Relaxed structures: MnSi

A uniaxial stress strained MnSi along [110]. Positive strain is tensile. The atoms and the rest of the lattice relaxed, so that the only stress is the imposed one.

MnSi (P213), +1% uniaxial strain along [110], spin-polarized, relaxed in PBE (GPAW):
{"group": "P2_1", "cell": {"a": 4.546, "b": 4.518, "c": 4.546, "beta": 90.69}, "sites": [["Mn", "2a", 0.1138, 0.6363, 0.6363], ["Mn", "2a", 0.3869, 0.863, 0.1359], ["Si", "2a", 0.0942, 0.1553, 0.8455], ["Si", "2a", 0.4049, 0.3454, 0.3448]]}

MnSi (P213), +2% uniaxial strain along [110], spin-polarized, relaxed in PBE (GPAW):
{"group": "P2_1", "cell": {"a": 4.564, "b": 4.508, "c": 4.565, "beta": 91.38}, "sites": [["Mn", "2a", 0.1142, 0.636, 0.636], ["Mn", "2a", 0.3873, 0.8627, 0.1353], ["Si", "2a", 0.0934, 0.1556, 0.846], ["Si", "2a", 0.4049, 0.3457, 0.3446]]}

MnSi (P213), +3% uniaxial strain along [110], spin-polarized, relaxed in PBE (GPAW):
{"group": "P2_1", "cell": {"a": 4.582, "b": 4.499, "c": 4.584, "beta": 92.05}, "sites": [["Mn", "2a", 0.1147, 0.6357, 0.6358], ["Mn", "2a", 0.3877, 0.8624, 0.1347], ["Si", "2a", 0.0925, 0.1559, 0.8464], ["Si", "2a", 0.4048, 0.346, 0.3445]]}

MnSi (P213), +3% uniaxial strain along [110], other dimensions held, spin-polarized, relaxed in PBE (GPAW):
{"group": "P2_1", "cell": {"a": 4.597, "b": 4.528, "c": 4.597, "beta": 91.69}, "sites": [["Mn", "2a", 0.1151, 0.6353, 0.6354], ["Mn", "2a", 0.387, 0.8631, 0.1346], ["Si", "2a", 0.0929, 0.1559, 0.8459], ["Si", "2a", 0.405, 0.3457, 0.3442]]}
